Relaxed structures: Mg2Y

The amount of Sr in Mg2Y was varied, by putting it in place of one Y atom in cells of 36 and 12 atoms. In each cell the atoms and the lattice relaxed.

Sr substituting for Y in Mg2Y (P63/mmc), 8.33% Sr, relaxed in PBEsol (VASP):
{"group": "P31m", "cell": {"a": 10.445, "c": 9.797}, "sites": [["Mg", "3c", 0, 0.4954, 0.2501], ["Mg", "3c", 0, 0.6617, 0.9995], ["Mg", "3c", 0, 0.6647, 0.4994], ["Mg", "3c", 0, 0.8356, 0.7443], ["Mg", "6d", 0.1653, 0.3392, 0.2528], ["Mg", "6d", 0.1717, 0.6679, 0.7501], ["Sr", "1a", 0, 0, 0.0626], ["Y", "1a", 0, 0, 0.4408], ["Y", "2b", "1/3", "2/3", 0.0646], ["Y", "2b", "1/3", "2/3", 0.4409], ["Y", "3c", 0, 0.3324, 0.5631], ["Y", "3c", 0, 0.3391, 0.9328]]}

Sr substituting for Y in Mg2Y (P63/mmc), 25% Sr, relaxed in PBEsol (VASP):
12
Lattice="6.0923 0 0 -3.0461 5.2761 0 0 0 9.8765" pbc="T T T"
Sr 0 3.517 0.644
Mg 1.566 0.904 2.529
Mg 4.526 0.904 2.529
Mg 3.046 3.467 2.529
Y 0 3.517 4.414
Mg 0 0 4.922
Y 3.046 1.759 5.552
Mg 0 1.787 7.358
Mg -1.499 4.383 7.358
Mg 1.499 4.383 7.358
Y 3.046 1.759 9.142
Mg 0 0 9.86
